Tetragonal Sr3Y2Cu2O5Se2 from first principles

Sr3Y2Cu2O5Se2 was derived from Sr3Sc2Cu2O5Se2 (I4/mmm) by replacing Sc by Y.

Method
The geometry is from r2SCAN (VASP, 520 eV cutoff) under symmetry constraints. Single-point runs followed with the hybrid HSE06 (VASP). Values from PBEsol (VASP) follow a separate relaxation.

Computing times, on virtual CPUs of a shared AMD EPYC server
Method | k-points | One run
r2SCAN (VASP) | 6×6×6 | 3.7 min on 16 CPUs
PBEsol (VASP) | 6×6×6 | 3.6 min on 4 CPUs
HSE06 (VASP) | 3×3×3 | 11 min on 16 CPUs
One run is the wall time to compute the 14-atom cell from scratch, at fixed geometry with those k-points, plus any analysis of its bands, orbitals and charges, which differs between methods.

A machine-learned potential finds that this structure, once disturbed, distorts and gains at least 20 meV per atom.

Structure
The crystal is tetragonal (I4/mmm). Its primitive cell in POSCAR format:
Sr3Y2Cu2O5Se2
1.0
0 -4.3124 0
-4.3124 0 0
2.1562 -2.1562 -13.4334
O Y Cu Se Sr
5 2 2 2 3
Direct
0.5 0.5 0
0.5912 0.9088 0.8175
0.4088 0.0912 0.1825
0.0912 0.4088 0.8175
0.9088 0.5912 0.1825
0.4202 0.5798 0.1597
0.5798 0.4202 0.8403
0.75 0.75 0.5
0.25 0.25 0.5
0.3 0.7 0.4
0.7 0.3 0.6
0 0 0
0.1449 0.8551 0.7101
0.8551 0.1449 0.2899

Y has 5 O at 2.15 to 2.18 Å; Cu has 4 Se at 2.54 Å.

Properties
Property | r2SCAN | HSE06 | PBEsol
Band gap (eV) | 1.64 | 2.35 | 1.10
Formation energy (eV/atom) | −2.558 | n/a | −2.369
Volume per atom (Å³) | 17.84 | n/a | 17.39
Harmonic-mean electron mass (m_e) | 0.270 | n/a | 0.226
Harmonic-mean hole mass (m_e) | 1.03 | n/a | 0.81

In r2SCAN the gap is direct; the valence edge is mainly Cu d and Se p.

Stability
At 0 K, the machine-learned potential SevenNet-l3i5 finds it unstable, with imaginary vibration at the zone centre (down to 113i cm⁻¹).